Ba2SrZr3O9 (Amm2)

This crystal was modelled from Ba2SrTi3O9 (Amm2; itself made from BaTiO3 by substitution) by replacing Ti by Zr.

How was it computed?
VASP relaxed the cell in PBE, with PBE PAW potentials (O, Sr_sv, Zr_sv, Ba_sv_GW), a 520 eV cutoff, Gaussian smearing of 0.02 eV. That geometry also served for r2SCAN (VASP). A copy was also relaxed with the machine-learned potential SevenNet-l3i5.

Computing times, on virtual CPUs of a shared server
Method | k-points | Work | Runs | Total CPU time
PBE (VASP) | 7×5×5 | 4 cells of 15 atoms, relaxed | 31 | 2.4 h
r2SCAN (VASP) | 7×5×5 | 4 cells of 15 atoms, fixed geometry | 17 | 2.2 h
SevenNet-l3i5 | n/a | 4 cells of 15 atoms, relaxed, some with phonons and elastic constants | 114 | 2.6 min
This crystal was computed as one of a series. A total includes any relaxation, mostly from another method's geometry, and further runs for band edges, spin states, other properties or references, whose cells and meshes can differ.

Where are the atoms?
data_Ba2SrZr3O9
_symmetry_space_group_name_H-M 'Amm2'
_symmetry_Int_Tables_number 38
_cell_length_a 4.209
_cell_length_b 17.851
_cell_length_c 5.966
_cell_angle_alpha 90
_cell_angle_beta 90
_cell_angle_gamma 90
loop_
_atom_site_label
_atom_site_fract_x
_atom_site_fract_y
_atom_site_fract_z
O1 0.5 0.0808 0.4293
O2 0.5 0.2491 0.419
O3 0 0.3362 0.1715
O4 0.5 0.4161 0.4258
O5 0 0 0.1872
Zr1 0.5 0.3344 0.1692
Zr2 0.5 0 0.1661
Sr1 0 0 0.6423
Ba1 0 0.1665 0.1676

Zr has 6 O at 2.07 to 2.13 Å.

What does the calculation predict?
Property | PBE | SevenNet-l3i5 | r2SCAN
Band gap (eV) | 3.23 | n/a | 3.74
Formation energy (eV/atom) | −3.305 | −3.219 | n/a
Volume per atom (Å³) | 14.94 | 15.22 | n/a
Bulk modulus (GPa) | n/a | 145 | n/a
Harmonic-mean electron mass (m_e) | 0.533 | n/a | 0.543

In PBE the gap is indirect; the valence edge is mainly O p; the conduction edge is mainly Zr d.

What is known of its stability?
At 0 K, SevenNet-l3i5 finds it unstable, with imaginary vibration in a supercell of 60 atoms (down to 45i cm⁻¹).